Computed properties of Au4Cu2Ga (I4/mmm)

The starting structure is a calculated one from the Alexandria database (agm005839633).

How was it computed?
We optimised the atoms and lattice with plane-wave r2SCAN in our DFT code, keeping the symmetry. For comparison we relaxed it with PBEsol (our DFT code) and the machine-learned potential PET-OMat-S.

Computing times, on virtual CPUs of a shared AMD EPYC server
Method | k-points | One run
r2SCAN (our DFT code) | 8×8×8 | 56 s on 1 CPU
r2SCAN (VASP) | 8×8×8 | not given
PBEsol (our DFT code) | 8×8×8 | 33 s on 1 CPU
r2SCAN+D3(BJ) (VASP) | 8×8×8 | not given
r2SCAN-L (VASP) | 8×8×8 | not given
HSE06 (our DFT code) | 7×7×7 | 33 s on 8 CPUs
HSEsol (our DFT code) | 7×7×7 | 34 s on 8 CPUs
PET-OMat-S | n/a | under 1 s on 1 CPU
One run is the wall time to compute the 7-atom cell from scratch, at fixed geometry with those k-points, plus any analysis of its bands, orbitals and charges, which differs between methods.

The density of states is a broadened average over interpolated bands, and can be 20% or more from the value at the Fermi level itself.

What does the calculation predict?
Formation energy (eV/atom): r2SCAN gives −0.062, PBEsol gives −0.054, PET-OMat-S gives −0.074
Volume per atom (Å³): r2SCAN gives 16.48, PBEsol gives 16.13, PET-OMat-S gives 16.96
Bulk modulus (GPa): PBEsol gives 131
Density of states at E_F (states/eV per atom): r2SCAN gives 0.28, PBEsol gives 0.30
Highest phonon at Γ (cm⁻¹): PBEsol gives 213, PET-OMat-S gives 190

It has no band gap in r2SCAN. It has none in HSE06 or HSEsol either.

What is known of its stability?
At 0 K, PBEsol finds it unstable, with imaginary vibration at the zone centre (down to 38i cm⁻¹).

Where are the atoms?
{"space_group": "I4/mmm (No. 139)", "abc_angstrom": [5.847, 5.847, 6.75], "angles": [90, 90, 90], "sites": [["Cu", "4c", 0, 0.5, 0], ["Ga", "2a", 0, 0, 0], ["Au", "8f", 0.25, 0.25, 0.25]]}